Monoclinic Ag3Zn3InSn from first principles

The starting structure is that of Ag3In (Cmmm), with half of the In replaced by Sn and half of the Ag replaced by Zn in one ordered arrangement.

How was it computed?
Structure relaxed by PBEsol in a DFT program. Relaxed separately: the machine-learned potential SevenNet-0.

Computing times, on virtual CPUs of a shared Intel Xeon (Granite Rapids) server
Method | k-points | One run
PBEsol | 11×4×7 | 3.8 min on 2 CPUs
r2SCAN | 11×4×7 | 4.2 min on 1 CPU
SevenNet-0 | n/a | under 1 s on 1 CPU
One run is the wall time to compute the 8-atom cell from scratch, at fixed geometry with those k-points, plus any analysis of its bands, orbitals and charges, which differs between methods.

A machine-learned potential finds that this structure, once disturbed, distorts and gains at least 22 meV per atom. The relaxed crystal lies within 0.1 Å of the higher symmetry Pmm2. In a test of crystals so near a higher symmetry, about one in twenty had stopped over 1 meV per atom short of its minimum. The density of states is a broadened average over interpolated bands, and can be 20% or more from the value at the Fermi level itself.

Where are the atoms?
data_Ag3Zn3InSn
_symmetry_space_group_name_H-M 'Pm'
_symmetry_Int_Tables_number 6
_cell_length_a 3.184
_cell_length_b 8.327
_cell_length_c 5.512
_cell_angle_alpha 90
_cell_angle_beta 90.02
_cell_angle_gamma 90
loop_
_atom_site_label
_atom_site_fract_x
_atom_site_fract_y
_atom_site_fract_z
Zn1 0.439 0.2993 0.2415
Zn2 0.9387 0.5 0.9777
Ag1 0.4384 0.2763 0.7444
Ag2 0.9386 0.5 0.4817
In1 0.432 0 0.0417
Sn1 0.9358 0 0.527

What is known of its stability?
At 0 K, SevenNet-0 finds a vibration that is very soft or unstable. In PBEsol it is unstable against its elements.

What does the calculation predict?
Formation energy (eV/atom): PBEsol gives 0.034, SevenNet-0 gives −0.009
Volume per atom (Å³): PBEsol gives 18.27, SevenNet-0 gives 19.49
Bulk modulus (GPa): SevenNet-0 gives 60
Density of states at E_F (states/eV per atom): PBEsol gives 0.34

It has no band gap in PBEsol.